Relaxed structures: BaPt4Pd8

One point defect at a time was put into BaPt4Pd8: Pd-on-Pt antisite; Pd interstitial; Pt interstitial. The perfect cell has 26 atoms. Its lattice was held, and the atoms relaxed.

BaPt4Pd8 (C2/m), relaxed in r2SCAN+D3(BJ)-ATM:
{"group": "C2/m", "cell": {"a": 10.56, "b": 9.149, "c": 5.274, "beta": 119.96}, "sites": [["Ba", "2a", 0, 0, 0], ["Pd", "4g", 0, 0.3519, 0], ["Pd", "4h", 0, 0.2289, 0.5], ["Pd", "4i", 0.1481, 0.5, 0.6477], ["Pd", "4i", 0.2293, 0, 0.7294], ["Pt", "4e", 0.25, 0.25, 0], ["Pt", "4f", 0.25, 0.25, 0.5]]}

A neutral Pd-on-Pt antisite in BaPt4Pd8 (C2/m), 26-atom cell, relaxed in r2SCAN:
26
Lattice="-4.5913 4.5913 2.6419 4.5913 4.5913 2.6419 -4.5913 4.5913 -7.9256" pbc="T T T"
Pd -2.467 4.595 -5.281
Pd -4.589 6.712 -5.283
Pd -3.236 9.182 -5.26
Pt -2.296 2.296 -3.963
Pt -6.888 6.896 -3.963
Pt -2.301 6.882 -3.952
Ba -4.591 4.591 -2.642
Pd -1.358 4.59 -2.641
Pd 0.002 7.067 -2.64
Pd -4.59 7.832 -2.647
Pd -2.106 9.186 -2.639
Pd -4.59 10.544 -2.624
Pt -2.296 6.887 -1.321
Ba 0 0 0
Pd -0.001 3.23 -0.018
Pd -2.485 4.588 -0.003
Pd -0.001 5.942 0.005
Pd -4.593 6.707 -0.001
Pd -3.234 9.184 -0.001
Pt -2.296 2.296 1.321
Pd 2.296 2.296 1.321
Pt -2.29 6.892 1.31
Pt 2.297 6.878 1.321
Pd -1.356 4.592 2.618
Pd -0.002 7.062 2.641
Pd -2.125 9.179 2.639

A neutral Pd-on-Pt antisite in BaPt4Pd8 (C2/m), 26-atom cell, relaxed in PBEsol:
26
Lattice="-4.5478 4.5477 2.6235 4.5478 4.5477 2.6235 -4.5478 4.548 -7.871" pbc="T T T"
Pd -2.459 4.552 -5.245
Pd -4.544 6.632 -5.247
Pd -3.205 9.096 -5.225
Pt -2.274 2.274 -3.936
Pt -6.821 6.83 -3.936
Pt -2.278 6.817 -3.928
Ba -4.548 4.548 -2.624
Pd -1.345 4.547 -2.621
Pd 0.002 7.018 -2.624
Pd -4.546 7.756 -2.627
Pd -2.069 9.098 -2.622
Pd -4.545 10.443 -2.608
Pt -2.274 6.822 -1.312
Ba 0 0 0
Pd -0.003 3.2 -0.016
Pd -2.479 4.546 -0.002
Pd -0.002 5.887 0.003
Pd -4.549 6.626 0
Pd -3.203 9.097 -0.003
Pt -2.274 2.274 1.312
Pd 2.274 2.274 1.312
Pt -2.27 6.827 1.304
Pt 2.273 6.813 1.312
Pd -1.343 4.548 2.601
Pd -0.003 7.012 2.623
Pd -2.089 9.091 2.621

A neutral Pd-on-Pt antisite in BaPt4Pd8 (C2/m), 26-atom cell, relaxed in r2SCAN+D3(BJ)-ATM:
26
Lattice="-4.5743 4.5743 2.6368 4.5743 4.5743 2.6368 -4.5743 4.5743 -7.9104" pbc="T T T"
Pd -2.47 4.579 -5.271
Pd -4.572 6.675 -5.273
Pd -3.224 9.148 -5.25
Pt -2.287 2.287 -3.955
Pt -6.862 6.871 -3.955
Pt -2.293 6.856 -3.945
Ba -4.574 4.574 -2.637
Pd -1.352 4.573 -2.635
Pd 0.002 7.053 -2.635
Pd -4.573 7.803 -2.642
Pd -2.085 9.152 -2.634
Pd -4.573 10.505 -2.619
Pt -2.287 6.861 -1.318
Ba 0 0 0
Pd -0.001 3.218 -0.018
Pd -2.49 4.571 -0.003
Pd -0.001 5.92 0.005
Pd -4.576 6.669 -0.001
Pd -3.222 9.15 -0.002
Pt -2.287 2.287 1.318
Pd 2.287 2.287 1.318
Pt -2.282 6.867 1.308
Pt 2.288 6.852 1.319
Pd -1.35 4.575 2.613
Pd -0.003 7.048 2.636
Pd -2.104 9.144 2.635

A neutral Pd interstitial in BaPt4Pd8 (C2/m), 26-atom cell, relaxed in r2SCAN:
{"group": "C2/m", "cell": {"a": 10.594, "b": 9.183, "c": 10.567, "beta": 119.92}, "sites": [["Ba", "4i", 0.0048, 0, 0.771], ["Pd", "2c", 0, 0, 0.5], ["Pd", "4g", 0, 0.2328, 0], ["Pd", "4h", 0, 0.2713, 0.5], ["Pd", "4i", 0.1475, 0.5, 0.0677], ["Pd", "4i", 0.1688, 0.5, 0.5892], ["Pd", "4i", 0.2264, 0, 0.1141], ["Pd", "4i", 0.2274, 0.5, 0.365], ["Pd", "8j", 0.0118, 0.3469, 0.7594], ["Pt", "4e", 0.25, 0.25, 0], ["Pt", "4f", 0.25, 0.25, 0.5], ["Pt", "8j", 0.2487, 0.2547, 0.2499]]}

A neutral Pd interstitial in BaPt4Pd8 (C2/m), 26-atom cell, relaxed in PBEsol:
{"group": "C2/m", "cell": {"a": 10.5, "b": 9.096, "c": 10.494, "beta": 119.98}, "sites": [["Ba", "4i", 0.0054, 0, 0.7701], ["Pd", "2c", 0, 0, 0.5], ["Pd", "4g", 0, 0.2307, 0], ["Pd", "4h", 0, 0.2725, 0.5], ["Pd", "4i", 0.1472, 0.5, 0.0671], ["Pd", "4i", 0.1703, 0.5, 0.5906], ["Pd", "4i", 0.2231, 0, 0.1124], ["Pd", "4i", 0.2264, 0.5, 0.3648], ["Pd", "8j", 0.0122, 0.3469, 0.7596], ["Pt", "4e", 0.25, 0.25, 0], ["Pt", "4f", 0.25, 0.25, 0.5], ["Pt", "8j", 0.2489, 0.2553, 0.2498]]}

A neutral Pd interstitial in BaPt4Pd8 (C2/m), 26-atom cell, relaxed in r2SCAN+D3(BJ)-ATM:
{"group": "C2/m", "cell": {"a": 10.56, "b": 9.149, "c": 10.547, "beta": 119.96}, "sites": [["Ba", "4i", 0.005, 0, 0.7705], ["Pd", "2c", 0, 0, 0.5], ["Pd", "4g", 0, 0.2314, 0], ["Pd", "4h", 0, 0.2715, 0.5], ["Pd", "4i", 0.1472, 0.5, 0.0674], ["Pd", "4i", 0.1693, 0.5, 0.5899], ["Pd", "4i", 0.2244, 0, 0.1132], ["Pd", "4i", 0.2271, 0.5, 0.3651], ["Pd", "8j", 0.0121, 0.347, 0.7598], ["Pt", "4e", 0.25, 0.25, 0], ["Pt", "4f", 0.25, 0.25, 0.5], ["Pt", "8j", 0.2487, 0.255, 0.2499]]}

A neutral Pt interstitial in BaPt4Pd8 (C2/m), 26-atom cell, relaxed in r2SCAN:
27
Lattice="-4.5913 4.5913 2.6419 4.5913 4.5913 2.6419 -4.5913 4.5913 -7.9256" pbc="T T T"
Pt -2.335 6.871 -6.498
Pd -2.707 4.553 -5.211
Pd -4.58 6.763 -5.158
Pd -5.89 9.213 -5.153
Pd -3.179 9.165 -5.136
Pt -2.344 6.853 -3.836
Pt -2.31 11.373 -3.85
Pd -1.264 9.09 -2.894
Pd -1.373 4.504 -2.783
Pd -4.782 7.734 -2.684
Pd -4.743 10.53 -2.696
Pd 0.029 6.818 -2.596
Pd -3.199 9.066 -1.277
Pt -2.331 11.49 -1.297
Pt -2.264 2.326 -1.206
Pt -2.188 6.704 -1.225
Pt 2.268 6.819 -1.221
Pd -4.551 6.748 0.053
Ba -0.054 9.134 0.127
Pd -2.441 4.543 0.154
Pd -0.082 3.132 0.297
Pd 0 5.92 0.397
Pt -3.608 9.133 1.114
Pt -2.291 6.893 1.45
Ba -4.432 4.572 2.603
Pd 0.025 7.119 2.776
Pd -1.75 9.194 2.928

A neutral Pt interstitial in BaPt4Pd8 (C2/m), 26-atom cell, relaxed in PBEsol:
27
Lattice="-4.5478 4.5477 2.6235 4.5478 4.5477 2.6235 -4.5478 4.548 -7.871" pbc="T T T"
Pt -2.307 6.809 -6.45
Pd -2.709 4.508 -5.178
Pd -4.532 6.706 -5.121
Pd -5.841 9.125 -5.116
Pd -3.148 9.085 -5.117
Pt -2.322 6.798 -3.808
Pt -2.287 11.257 -3.826
Pd -1.241 9.007 -2.855
Pd -1.361 4.462 -2.78
Pd -4.74 7.655 -2.666
Pd -4.693 10.422 -2.685
Pd 0.036 6.749 -2.6
Pd -3.173 8.969 -1.261
Pt -2.304 11.375 -1.294
Pt -2.231 2.315 -1.202
Pt -2.14 6.637 -1.212
Pt 2.243 6.751 -1.215
Pd -4.498 6.673 0.04
Ba -0.05 9.047 0.127
Pd -2.443 4.503 0.165
Pd -0.082 3.102 0.305
Pd 0.001 5.866 0.407
Pt -3.592 9.044 1.112
Pt -2.271 6.83 1.447
Ba -4.398 4.528 2.591
Pd 0.028 7.066 2.76
Pd -1.728 9.11 2.898

A neutral Pt interstitial in BaPt4Pd8 (C2/m), 26-atom cell, relaxed in r2SCAN+D3(BJ)-ATM:
27
Lattice="-4.5743 4.5743 2.6368 4.5743 4.5743 2.6368 -4.5743 4.5743 -7.9104" pbc="T T T"
Pt -2.326 6.845 -6.484
Pd -2.711 4.537 -5.2
Pd -4.563 6.743 -5.146
Pd -3.165 9.133 -5.131
Pd -5.87 9.18 -5.142
Pt -2.338 6.833 -3.826
Pt -2.302 11.329 -3.84
Pd -1.247 9.059 -2.891
Pd -1.369 4.487 -2.785
Pd -4.765 7.706 -2.676
Pd -4.725 10.489 -2.688
Pd 0.029 6.792 -2.594
Pd -3.177 9.03 -1.277
Pt -2.322 11.45 -1.293
Pt -2.253 2.321 -1.204
Pt -2.176 6.674 -1.221
Pt 2.258 6.793 -1.219
Pd -4.532 6.715 0.05
Ba -0.054 9.099 0.128
Pd -2.442 4.525 0.158
Pd -0.081 3.12 0.297
Pd 0.002 5.895 0.399
Pt -3.599 9.097 1.107
Pt -2.282 6.867 1.448
Ba -4.418 4.555 2.596
Pd 0.026 7.098 2.771
Pd -1.744 9.161 2.921
